Relaxed structures: MgHgZn2Te4

One point defect at a time was put into MgHgZn2Te4: Mg vacancy; Te vacancy (next to 3 Hg and 1 Zn). The perfect cell has 32 atoms. Its lattice was held, and the atoms relaxed.

MgHgZn2Te4 (P3m1), relaxed in r2SCAN+D4 (our DFT code):
{"group": "P3m1", "cell": {"a": 4.43, "c": 14.663}, "sites": [["Hg", "1a", 0, 0, 0.2542], ["Mg", "1a", 0, 0, 0.7507], ["Te", "1a", 0, 0, 0.4455], ["Te", "1a", 0, 0, 0.9412], ["Te", "1c", "2/3", "1/3", 0.1777], ["Te", "1c", "2/3", "1/3", 0.6818], ["Zn", "1c", "2/3", "1/3", 0.5011], ["Zn", "1c", "2/3", "1/3", 0.9978]]}

MgHgZn2Te4 (P3m1), relaxed in LDA (SIESTA):
{"group": "P3m1", "cell": {"a": 4.414, "c": 14.487}, "sites": [["Hg", "1a", 0, 0, 0.7476], ["Mg", "1a", 0, 0, 0.2489], ["Te", "1a", 0, 0, 0.0572], ["Te", "1a", 0, 0, 0.5553], ["Te", "1c", "2/3", "1/3", 0.3179], ["Te", "1c", "2/3", "1/3", 0.8209], ["Zn", "1c", "2/3", "1/3", 0.0029], ["Zn", "1c", "2/3", "1/3", 0.4993]]}

A neutral Mg vacancy in MgHgZn2Te4 (P3m1), 32-atom cell, spin-polarized, relaxed in r2SCAN (our DFT code):
{"group": "P3m1", "cell": {"a": 8.9, "c": 14.72}, "sites": [["Hg", "1c", "2/3", "1/3", 0.7418], ["Hg", "3d", 0.1667, 0.3335, 0.7437], ["Mg", "3d", 0.1698, 0.3395, 0.2533], ["Te", "1a", 0, 0, 0.3173], ["Te", "1a", 0, 0, 0.8243], ["Te", "1c", "2/3", "1/3", 0.0705], ["Te", "1c", "2/3", "1/3", 0.553], ["Te", "3d", 0.167, 0.3341, 0.5533], ["Te", "3d", 0.1677, 0.3353, 0.0598], ["Te", "3d", 0.5005, 0.0011, 0.8234], ["Te", "3d", 0.5105, 0.021, 0.3151], ["Zn", "1a", 0, 0, 0.0082], ["Zn", "1a", 0, 0, 0.4964], ["Zn", "3d", 0.0008, 0.5004, 0.4913], ["Zn", "3d", 0.5062, 0.0123, 0.0067]]}

A neutral Mg vacancy in MgHgZn2Te4 (P3m1), 32-atom cell, spin-polarized, relaxed in PBEsol (our DFT code):
{"group": "P3m1", "cell": {"a": 8.832, "c": 14.61}, "sites": [["Hg", "1a", 0, 0, 0.7432], ["Hg", "3d", 0.5, 0.0001, 0.7434], ["Mg", "3d", 0.5053, 0.0105, 0.2547], ["Te", "1a", 0, 0, 0.0727], ["Te", "1a", 0, 0, 0.5541], ["Te", "1b", "1/3", "2/3", 0.3173], ["Te", "1b", "1/3", "2/3", 0.8239], ["Te", "3d", 0.3001, 0.15, 0.314], ["Te", "3d", 0.3327, 0.1664, 0.8233], ["Te", "3d", 0.5006, 0.0013, 0.5526], ["Te", "3d", 0.5012, 0.0024, 0.0597], ["Zn", "1b", "1/3", "2/3", 0.0085], ["Zn", "1b", "1/3", "2/3", 0.4964], ["Zn", "3d", 0.3206, 0.1603, 0.0068], ["Zn", "3d", 0.3328, 0.1664, 0.4904]]}

A neutral Mg vacancy in MgHgZn2Te4 (P3m1), 32-atom cell, spin-polarized, relaxed in r2SCAN+D4 (our DFT code):
{"group": "P3m1", "cell": {"a": 8.86, "c": 14.663}, "sites": [["Hg", "1c", "2/3", "1/3", 0.7418], ["Hg", "3d", 0.1668, 0.3335, 0.7433], ["Mg", "3d", 0.1701, 0.3402, 0.2534], ["Te", "1a", 0, 0, 0.3171], ["Te", "1a", 0, 0, 0.8245], ["Te", "1c", "2/3", "1/3", 0.0724], ["Te", "1c", "2/3", "1/3", 0.5531], ["Te", "3d", 0.1671, 0.3343, 0.553], ["Te", "3d", 0.1677, 0.3355, 0.06], ["Te", "3d", 0.5005, 0.001, 0.8238], ["Te", "3d", 0.5119, 0.0237, 0.3145], ["Zn", "1a", 0, 0, 0.0085], ["Zn", "1a", 0, 0, 0.4963], ["Zn", "3d", 0.0004, 0.5002, 0.4908], ["Zn", "3d", 0.5065, 0.0131, 0.0071]]}

A neutral Mg vacancy in MgHgZn2Te4 (P3m1), 32-atom cell, spin-polarized, relaxed in LDA (SIESTA):
{"group": "P3m1", "cell": {"a": 8.827, "c": 14.487}, "sites": [["Hg", "1c", "2/3", "1/3", 0.7434], ["Hg", "3d", 0.1675, 0.335, 0.7458], ["Mg", "3d", 0.172, 0.3441, 0.2547], ["Te", "1a", 0, 0, 0.3162], ["Te", "1a", 0, 0, 0.8225], ["Te", "1c", "2/3", "1/3", 0.0782], ["Te", "1c", "2/3", "1/3", 0.5532], ["Te", "3d", 0.1678, 0.3357, 0.5529], ["Te", "3d", 0.1679, 0.3357, 0.0593], ["Te", "3d", 0.5012, 0.0023, 0.8235], ["Te", "3d", 0.5192, 0.0384, 0.3101], ["Zn", "1a", 0, 0, 0.0091], ["Zn", "1a", 0, 0, 0.4965], ["Zn", "3d", 0.5002, 0.0004, 0.4885], ["Zn", "3d", 0.507, 0.0139, 0.009]]}

A neutral Te vacancy (next to 3 Hg and 1 Zn) in MgHgZn2Te4 (P3m1), 32-atom cell, relaxed in r2SCAN (our DFT code):
{"group": "P3m1", "cell": {"a": 8.9, "c": 14.72}, "sites": [["Hg", "1c", "2/3", "1/3", 0.7662], ["Hg", "3d", 0.1185, 0.237, 0.7506], ["Mg", "1c", "2/3", "1/3", 0.2497], ["Mg", "3d", 0.1697, 0.3395, 0.2482], ["Te", "1a", 0, 0, 0.3085], ["Te", "1c", "2/3", "1/3", 0.0562], ["Te", "1c", "2/3", "1/3", 0.5625], ["Te", "3d", 0.0184, 0.5092, 0.8115], ["Te", "3d", 0.1634, 0.3269, 0.5552], ["Te", "3d", 0.1698, 0.3396, 0.0547], ["Te", "3d", 0.5003, 0.0005, 0.3205], ["Zn", "1a", 0, 0, 0.0442], ["Zn", "1a", 0, 0, 0.4902], ["Zn", "3d", 0.5026, 0.0052, 0.5043], ["Zn", "3d", 0.5045, 0.009, 0.9888]]}

A neutral Te vacancy (next to 3 Hg and 1 Zn) in MgHgZn2Te4 (P3m1), 32-atom cell, relaxed in PBEsol (our DFT code):
{"group": "P3m1", "cell": {"a": 8.832, "c": 14.61}, "sites": [["Hg", "1c", "2/3", "1/3", 0.7656], ["Hg", "3d", 0.1186, 0.2372, 0.7506], ["Mg", "1c", "2/3", "1/3", 0.2492], ["Mg", "3d", 0.1704, 0.3408, 0.2476], ["Te", "1a", 0, 0, 0.3083], ["Te", "1c", "2/3", "1/3", 0.0549], ["Te", "1c", "2/3", "1/3", 0.5639], ["Te", "3d", 0.0199, 0.5099, 0.8101], ["Te", "3d", 0.1631, 0.3261, 0.5559], ["Te", "3d", 0.1705, 0.3411, 0.0535], ["Te", "3d", 0.5004, 0.0009, 0.3226], ["Zn", "1a", 0, 0, 0.0452], ["Zn", "1a", 0, 0, 0.4896], ["Zn", "3d", 0.5024, 0.0047, 0.506], ["Zn", "3d", 0.5044, 0.0087, 0.9878]]}

A neutral Te vacancy (next to 3 Hg and 1 Zn) in MgHgZn2Te4 (P3m1), 32-atom cell, relaxed in r2SCAN+D4 (our DFT code):
{"group": "P3m1", "cell": {"a": 8.86, "c": 14.663}, "sites": [["Hg", "1c", "2/3", "1/3", 0.765], ["Hg", "3d", 0.1179, 0.2358, 0.7516], ["Mg", "1c", "2/3", "1/3", 0.2498], ["Mg", "3d", 0.1698, 0.3397, 0.2478], ["Te", "1a", 0, 0, 0.3085], ["Te", "1c", "2/3", "1/3", 0.0562], ["Te", "1c", "2/3", "1/3", 0.5622], ["Te", "3d", 0.0191, 0.5096, 0.811], ["Te", "3d", 0.1634, 0.3267, 0.556], ["Te", "3d", 0.17, 0.3399, 0.0541], ["Te", "3d", 0.5002, 0.0004, 0.3208], ["Zn", "1a", 0, 0, 0.0429], ["Zn", "1a", 0, 0, 0.4902], ["Zn", "3d", 0.5022, 0.0044, 0.5048], ["Zn", "3d", 0.5045, 0.009, 0.9884]]}

A neutral Te vacancy (next to 3 Hg and 1 Zn) in MgHgZn2Te4 (P3m1), 32-atom cell, relaxed in LDA (SIESTA):
{"group": "P3m1", "cell": {"a": 8.827, "c": 14.487}, "sites": [["Hg", "1c", "2/3", "1/3", 0.767], ["Hg", "3d", 0.1128, 0.2256, 0.7559], ["Mg", "1c", "2/3", "1/3", 0.2513], ["Mg", "3d", 0.1697, 0.3394, 0.2465], ["Te", "1a", 0, 0, 0.3085], ["Te", "1c", "2/3", "1/3", 0.0548], ["Te", "1c", "2/3", "1/3", 0.5651], ["Te", "3d", 0.0011, 0.5006, 0.3227], ["Te", "3d", 0.0215, 0.5108, 0.8064], ["Te", "3d", 0.1623, 0.3245, 0.5606], ["Te", "3d", 0.1702, 0.3405, 0.05], ["Zn", "1a", 0, 0, 0.0323], ["Zn", "1a", 0, 0, 0.491], ["Zn", "3d", 0.5016, 0.0031, 0.5082], ["Zn", "3d", 0.5047, 0.0094, 0.9858]]}
